Relaxed structures: NaCrO2

In NaCrO2, one Na atom in 8 was replaced by Sr or Cd. All runs used one cell of 32 atoms, in which the atoms and the lattice relaxed.

Cd substituting for Na in NaCrO2 (C2/m), 1 in 8, spin-polarized, relaxed in PBE (VASP):
{"group": "C2/m", "cell": {"a": 10.321, "b": 12.158, "c": 6.414, "beta": 121.95}, "sites": [["Cd", "2c", 0, 0, 0.5], ["Cr", "2a", 0, 0, 0], ["Cr", "2b", 0, 0.5, 0], ["Cr", "4g", 0, 0.2519, 0], ["Cr", "8j", 0.2481, 0.3744, 0.9958], ["Na", "2d", 0, 0.5, 0.5], ["Na", "4h", 0, 0.2513, 0.5], ["Na", "8j", 0.2479, 0.3741, 0.4995], ["O", "4i", 0.2323, 0, 0.1971], ["O", "4i", 0.2335, 0.5, 0.1938], ["O", "8j", 0.0174, 0.3763, 0.801], ["O", "8j", 0.0183, 0.1261, 0.8072], ["O", "8j", 0.2336, 0.2506, 0.1966]]}
